In2B2AsP3 (Pm)

This crystal was derived from InBP2 (R3m; itself made from InP by substitution) by replacing 25% of the P by As in an ordered pattern.

The geometry is from r2SCAN (VASP, 520 eV cutoff) under symmetry constraints. Values from PBEsol (Quantum ESPRESSO) and the machine-learned potential MACE-MPA-0+D3(BJ) follow a separate relaxation.

Computing times, on virtual CPUs of a shared server
Method | k-points | One run
r2SCAN (VASP) | 5×8×5 | not given
r2SCAN (GPAW) | 5×8×5 | 4.4 min on 8 CPUs
PBEsol (Quantum ESPRESSO) | 5×8×5 | not given
MS2 (GPAW) | 5×8×5 | 3.6 min on 6 CPUs
MACE-MPA-0+D3(BJ) | n/a | under 1 s on 1 CPU
One run is the wall time to compute the 8-atom cell from scratch, at fixed geometry with those k-points, plus any analysis of its bands, orbitals and charges, which differs between methods.

The formation energy's elemental references include orthorhombic P. The hardness isn't simulated, but is estimated as 0.151 times the shear modulus, by Teter's empirical rule. In tests on known covalent crystals, that was typically within 20% of the measured hardness, and at times 50% off. It leaves out the hardening of real samples by alloying, dopants and other defects.

data_In2B2AsP3
_symmetry_space_group_name_H-M 'Pm'
_symmetry_Int_Tables_number 6
_cell_length_a 6.444
_cell_length_b 3.719
_cell_length_c 6.66
_cell_angle_alpha 90
_cell_angle_beta 108.84
_cell_angle_gamma 90
loop_
_atom_site_label
_atom_site_fract_x
_atom_site_fract_y
_atom_site_fract_z
B1 0.0062 0.5 0.4875
B2 0.4857 0 0.4867
As1 0.8659 0 0.5884
P1 0.3592 0.5 0.5865
P2 0.8934 0.5 0.1802
P3 0.3931 0 0.18
In1 0.9994 0 0.9981
In2 0.497 0.5 0.9925

Property | r2SCAN | PBEsol | MACE-MPA-0+D3(BJ)
Formation energy (eV/atom) | 0.055 | 0.136 | 0.151
Bulk modulus (GPa) | n/a | 84 | 77
Vickers hardness estimate (GPa) | n/a | 6.6 | 3.7
Shear modulus (GPa) | n/a | 44 | 25

At 0 K, PBEsol finds no imaginary vibration at the zone centre. In r2SCAN it is unstable against its elements.